Relaxed structures: CaAg2O4

In CaAg2O4, every O atom was replaced by S or Se. Each began in the structure of CaAg2O4, and the atoms and the lattice relaxed within its symmetry.

CaAg2O4 (I41/a), relaxed in r2SCAN (VASP):
{"group": "I4_1/a", "origin": 2, "cell": {"a": 5.946, "c": 10.067}, "sites": [["Ag", "8d", 0, 0, 0.5], ["Ca", "4a", 0, 0.25, 0.125], ["O", "16f", 0.1484, 0.0453, 0.3232]]}

CaAg2O4 (I41/a), relaxed in PBEsol (VASP):
{"group": "I4_1/a", "origin": 2, "cell": {"a": 5.916, "c": 10.003}, "sites": [["Ag", "8d", 0, 0, 0.5], ["Ca", "4a", 0, 0.25, 0.125], ["O", "16f", 0.1496, 0.0459, 0.3232]]}

CaAg2O4 (I41/a), relaxed in optPBE-vdW (VASP):
{"group": "I4_1/a", "origin": 2, "cell": {"a": 6.014, "c": 10.182}, "sites": [["Ag", "8d", 0, 0, 0.5], ["Ca", "4a", 0, 0.25, 0.125], ["O", "16f", 0.1507, 0.0475, 0.3231]]}

CaAg2S4 (I41/a), relaxed in PBEsol (VASP):
{"group": "I4_1/a", "origin": 2, "cell": {"a": 6.982, "c": 11.797}, "sites": [["Ag", "8d", 0, 0, 0.5], ["Ca", "4a", 0, 0.25, 0.125], ["S", "16f", 0.1494, 0.0482, 0.3214]]}

CaAg2S4 (I41/a), relaxed in optPBE-vdW (VASP):
{"group": "I4_1/a", "origin": 2, "cell": {"a": 7.118, "c": 12.058}, "sites": [["Ag", "8d", 0, 0, 0.5], ["Ca", "4a", 0, 0.25, 0.125], ["S", "16f", 0.1511, 0.0498, 0.3216]]}

CaAg2Se4 (I41/a), relaxed in PBEsol (VASP) (doubtful: two programs disagree under PBEsol):
{"group": "I4_1/a", "origin": 2, "cell": {"a": 7.495, "c": 11.964}, "sites": [["Ag", "8d", 0, 0, 0.5], ["Ca", "4a", 0, 0.25, 0.125], ["Se", "16f", 0.1631, 0.0505, 0.3187]]}

CaAg2Se4 (I41/a), relaxed in optPBE-vdW (VASP):
{"group": "I4_1/a", "origin": 2, "cell": {"a": 7.62, "c": 12.322}, "sites": [["Ag", "8d", 0, 0, 0.5], ["Ca", "4a", 0, 0.25, 0.125], ["Se", "16f", 0.1626, 0.0523, 0.3191]]}
